Relaxed structures: AlP

In AlP, a fraction x of the P atoms was replaced by Sb. Every composition used one cell of 16 atoms with 8 of these sites, and the atoms and the lattice relaxed.

AlP (P42/mnm), relaxed in HSE06 (VASP):
{"group": "P4_2/mnm", "cell": {"a": 6.642, "c": 3.889}, "sites": [["Al", "4f", 0.1727, 0.1727, 0], ["P", "4g", 0.1864, 0.8136, 0]]}

AlP (P42/mnm), relaxed in PBEsol (VASP):
{"group": "P4_2/mnm", "cell": {"a": 6.638, "c": 3.893}, "sites": [["Al", "4f", 0.1724, 0.1724, 0], ["P", "4g", 0.1869, 0.8131, 0]]}

Al8Sb3P5 (C2), relaxed in PBEsol (VASP):
{"group": "C2", "cell": {"a": 12.818, "b": 9.752, "c": 8.137, "beta": 129.29}, "sites": [["Al", "4c", 0.0137, 0.8189, 0.2676], ["Al", "4c", 0.0178, 0.1702, 0.2852], ["Al", "4c", 0.1645, 0.4994, 0.6526], ["Al", "4c", 0.169, 0.5155, 0.1816], ["P", "2a", 0, 0.693, 0], ["P", "2b", 0, 0.3163, 0.5], ["P", "2b", 0, 0.681, 0.5], ["P", "4c", 0.1928, 0.9968, 0.444], ["Sb", "2a", 0, 0.3112, 0], ["Sb", "4c", 0.1841, 0.9983, 0.9331]]}

Al8Sb3P5 (C2), relaxed in r2SCAN (VASP):
{"group": "C2", "cell": {"a": 12.827, "b": 9.759, "c": 8.144, "beta": 129.28}, "sites": [["Al", "4c", 0.0133, 0.819, 0.2669], ["Al", "4c", 0.0172, 0.1703, 0.2842], ["Al", "4c", 0.1642, 0.4994, 0.6523], ["Al", "4c", 0.1692, 0.5152, 0.1818], ["P", "2a", 0, 0.6926, 0], ["P", "2b", 0, 0.3158, 0.5], ["P", "2b", 0, 0.6812, 0.5], ["P", "4c", 0.1929, 0.9974, 0.4441], ["Sb", "2a", 0, 0.3113, 0], ["Sb", "4c", 0.1845, 0.9983, 0.9336]]}

Al2SbP (I-42d), relaxed in HSE06 (VASP):
{"group": "I-42d", "cell": {"a": 10.001, "c": 8.249}, "sites": [["Al", "16e", 0.0785, 0.2355, 0.888], ["P", "8d", 0.0599, 0.75, 0.125], ["Sb", "8d", 0.0662, 0.75, 0.625]]}

Al2SbP (I-42d), relaxed in PBEsol (VASP):
{"group": "I-42d", "cell": {"a": 9.992, "c": 8.251}, "sites": [["Al", "16e", 0.0792, 0.2345, 0.8879], ["P", "8d", 0.0587, 0.75, 0.125], ["Sb", "8d", 0.0659, 0.75, 0.625]]}

Al2SbP (I-42d), relaxed in r2SCAN (VASP):
{"group": "I-42d", "cell": {"a": 10.002, "c": 8.262}, "sites": [["Al", "16e", 0.0791, 0.2349, 0.8879], ["P", "8d", 0.0586, 0.75, 0.125], ["Sb", "8d", 0.0657, 0.75, 0.625]]}

Al4Sb3P (Imma), relaxed in HSE06 (VASP):
{"group": "Imma", "cell": {"a": 8.491, "b": 10.463, "c": 10.174}, "sites": [["Al", "8h", 0, 0.0867, 0.7349], ["Al", "8i", 0.2364, 0.25, 0.4312], ["P", "4e", 0, 0.25, 0.5627], ["Sb", "4e", 0, 0.25, 0.9316], ["Sb", "8g", 0.25, 0.0628, 0.25]]}

Al4Sb3P (Imma), relaxed in PBEsol (VASP):
{"group": "Imma", "cell": {"a": 8.495, "b": 10.462, "c": 10.157}, "sites": [["Al", "8h", 0, 0.0873, 0.7341], ["Al", "8i", 0.2364, 0.25, 0.4307], ["P", "4e", 0, 0.25, 0.5617], ["Sb", "4e", 0, 0.25, 0.9321], ["Sb", "8g", 0.25, 0.0622, 0.25]]}

Al4Sb3P (Imma), relaxed in r2SCAN (VASP):
{"group": "Imma", "cell": {"a": 8.509, "b": 10.478, "c": 10.172}, "sites": [["Al", "8h", 0, 0.0874, 0.7344], ["Al", "8i", 0.2363, 0.25, 0.4308], ["P", "4e", 0, 0.25, 0.5617], ["Sb", "4e", 0, 0.25, 0.9322], ["Sb", "8g", 0.25, 0.0619, 0.25]]}
